AuGaPAs (Pmm2)

AuGaPAs was modelled from InGaPAs (Pmm2; itself made from In2PAs by substitution) by replacing In by Au.

How was it computed?
VASP relaxed the cell in PBEsol, with PBE PAW potentials (P, Ga_d, As, Au), a 450 eV cutoff, Gaussian smearing of 0.1 eV. A copy was also relaxed with the machine-learned potential PET-OMat-S and PBE (GPAW).

Computing times, on virtual CPUs of a shared server
Method | k-points | One run
PBEsol (VASP) | 9×9×6 | not given
PBE (GPAW) | 9×9×6 | 1.7 min on 2 CPUs
r2SCAN (GPAW) | 9×9×6 | 3.6 min on 2 CPUs
PET-OMat-S | n/a | under 1 s on 1 CPU
One run is the wall time to compute the 4-atom cell from scratch, at fixed geometry with those k-points, plus any analysis of its bands, orbitals and charges, which differs between methods.

The density of states is a broadened average over interpolated bands, and can be 20% or more from the value at the Fermi level itself. The formation energy's elemental references include orthorhombic P.

Where are the atoms?
data_AuGaPAs
_symmetry_space_group_name_H-M 'Pmm2'
_symmetry_Int_Tables_number 25
_cell_length_a 3.749
_cell_length_b 3.86
_cell_length_c 5.953
_cell_angle_alpha 90
_cell_angle_beta 90
_cell_angle_gamma 90
loop_
_atom_site_label
_atom_site_fract_x
_atom_site_fract_y
_atom_site_fract_z
P1 0 0 0.5057
Ga1 0.5 0 0.7372
As1 0.5 0.5 0.9877
Au1 0 0.5 0.2695

What does the calculation predict?
Formation energy (eV/atom): PBEsol gives −0.030, PET-OMat-S gives −0.045, PBE gives −0.046
Volume per atom (Å³): PBEsol gives 21.53, PET-OMat-S gives 22.57, PBE gives 22.92
Bulk modulus (GPa): PBEsol gives 82, PET-OMat-S gives 68
Density of states at E_F (states/eV per atom): PBEsol gives 0.35, PBE gives 0.39
Shear modulus (GPa): PBEsol gives 22, PET-OMat-S gives 16
Debye temperature from elasticity (K): PBEsol gives 211, PET-OMat-S gives 180
Highest phonon at Γ (cm⁻¹): PBEsol gives 357, PET-OMat-S gives 327

It has no band gap in PBEsol.

What is known of its stability?
At 0 K, PBEsol finds no imaginary vibration at the zone centre.